InGaAlSb3 (Cc)

This crystal was modelled from InGaAlSb3 (Cm; itself made from GaSb by substitution) by rearranging the Ga and In atoms into a pattern of space group Cc.

Method
r2SCAN: meta-GGA DFT (VASP), gave the structure
HSE06@PBE: hybrid DFT (GPAW), at the r2SCAN geometry
PBEsol: plane-wave DFT (VASP), relaxed for itself

Computing times, on virtual CPUs of a shared server
Method | k-points | One run
r2SCAN (VASP) | 4×4×4 | not given
r2SCAN (GPAW) | 4×4×4 | 56 min on 8 CPUs
PBEsol (VASP) | 4×4×4 | not given
HSE06@PBE (GPAW) | 3×3×2 | 6.9 min on 6 CPUs
One run is the wall time to compute the 12-atom cell from scratch, at fixed geometry with those k-points, plus any analysis of its bands, orbitals and charges, which differs between methods.

Properties
Property | r2SCAN | HSE06@PBE | PBEsol
Band gap (eV) | 0.75 | 0.92 | 0.34
Formation energy (eV/atom) | −0.238 | n/a | −0.096
Volume per atom (Å³) | 31.05 | n/a | 30.68
Harmonic-mean electron mass (m_e) | 0.046 | n/a | 0.023
Harmonic-mean hole mass (m_e) | 0.10 | n/a | 0.06

In r2SCAN the gap is direct in this ordered cell; the valence edge is mainly Sb p; the conduction edge is mainly Sb s and Ga s.

Stability
At 0 K, the machine-learned potential PET-OMat-S finds no imaginary vibration at the zone centre.

Structure
data_InGaAlSb3
_symmetry_space_group_name_H-M 'Cc'
_symmetry_Int_Tables_number 9
_cell_length_a 7.694
_cell_length_b 13.348
_cell_length_c 7.685
_cell_angle_alpha 90
_cell_angle_beta 109.22
_cell_angle_gamma 90
loop_
_atom_site_label
_atom_site_fract_x
_atom_site_fract_y
_atom_site_fract_z
Al1 0.0882 0.2467 0.9967
Ga1 0.0883 0.0824 0.4977
In1 0.0883 0.4143 0.4973
Sb1 0.453 0.0909 0.6098
Sb2 0.4776 0.5818 0.1296
Sb3 0.4577 0.2592 0.1265

Al has 4 Sb at 2.67 to 2.69 Å; In has 4 Sb at 2.81 to 2.83 Å; Ga has 4 Sb at 2.65 to 2.67 Å.